Relaxed structures: BC2N

In BC2N, every C atom was replaced by O, Si, P or Ge. Each began in the structure of BC2N, and the atoms and the lattice relaxed within its symmetry.

BC2N (Pmm2), relaxed in PBE (GPAW):
{"group": "Pmm2", "cell": {"a": 2.536, "b": 2.564, "c": 3.642}, "sites": [["B", "1b", 0, 0.5, 0.8766], ["C", "1a", 0, 0, 0.1344], ["C", "1c", 0.5, 0, 0.3681], ["N", "1d", 0.5, 0.5, 0.6199]]}

BO2N (Pmm2), relaxed in PBE (GPAW):
{"group": "Pmm2", "cell": {"a": 2.342, "b": 2.782, "c": 5.845}, "sites": [["B", "1c", 0.5, 0, 0.1583], ["N", "1d", 0.5, 0.5, 0.3237], ["O", "1a", 0, 0, 0.0343], ["O", "1b", 0, 0.5, 0.4848]]}

BSi2N (Pmm2), unstable to distortion according to a learned potential, relaxed in PBE (GPAW):
{"group": "Pmm2", "cell": {"a": 2.621, "b": 3.57, "c": 4.758}, "sites": [["B", "1b", 0, 0.5, 0.8251], ["N", "1d", 0.5, 0.5, 0.637], ["Si", "1a", 0, 0, 0.0507], ["Si", "1c", 0.5, 0, 0.4862]]}

BO2N (Pmm2), held on the lattice of BC2N, relaxed in PBE (GPAW):
{"group": "Pmm2", "cell": {"a": 2.536, "b": 2.564, "c": 3.642}, "sites": [["B", "1b", 0, 0.5, 0.8746], ["N", "1d", 0.5, 0.5, 0.6516], ["O", "1a", 0, 0, 0.0175], ["O", "1c", 0.5, 0, 0.4553]]}
